Crystal record: Cd8La2LiZn (Pmm2)

This crystal was modelled from Mg4LaZn (Pmma) by replacing Mg by Cd, then replacing 50% of the Zn by Li in an ordered pattern.

The geometry is from r2SCAN (VASP, 520 eV cutoff) under symmetry constraints. Values from PBEsol (Quantum ESPRESSO) and the machine-learned potential PET-OMAD-S follow a separate relaxation.

Computing times, on virtual CPUs of a shared Intel Xeon server
Method | k-points | One run
r2SCAN (VASP) | 4×7×4 | not given
r2SCAN (GPAW) | 4×7×4 | 26 min on 8 CPUs
PBEsol (Quantum ESPRESSO) | 4×7×4 | not given
MS-B86bl (VASP) | 4×7×4 | not given
PET-OMAD-S | n/a | under 1 s on 1 CPU
One run is the wall time to compute the 12-atom cell from scratch, at fixed geometry with those k-points, plus any analysis of its bands, orbitals and charges, which differs between methods.

The density of states is a broadened average over interpolated bands, and can be 20% or more from the value at the Fermi level itself.

Formation energy (eV/atom): r2SCAN gives −0.271, PBEsol gives −0.240, PET-OMAD-S gives −0.205
Volume per atom (Å³): r2SCAN gives 23.17, PBEsol gives 22.26, PET-OMAD-S gives 22.41
Bulk modulus (GPa): PET-OMAD-S gives 53
Density of states within 0.4 eV of E_F (states/eV per atom): r2SCAN gives 0.48, PBEsol gives 0.50

It has no band gap in r2SCAN, and the states at the Fermi level are mainly La d and Cd p.

At 0 K, PET-OMAD-S finds no imaginary vibration in a supercell of 24 atoms.

{"space_group": "Pmm2 (No. 25)", "abc_angstrom": [4.466, 8.09, 7.694], "angles": [90, 90, 90], "sites": [["Cd", "2g", 0, 0.2527, 0.0056], ["Cd", "1c", 0.5, 0, 0.9425], ["Cd", "1d", 0.5, 0.5, 0.0614], ["Cd", "2h", 0.5, 0.1882, 0.3106], ["Cd", "2h", 0.5, 0.3098, 0.6882], ["Li", "1a", 0, 0, 0.2059], ["Zn", "1b", 0, 0.5, 0.777], ["La", "1a", 0, 0, 0.6238], ["La", "1b", 0, 0.5, 0.3806]]}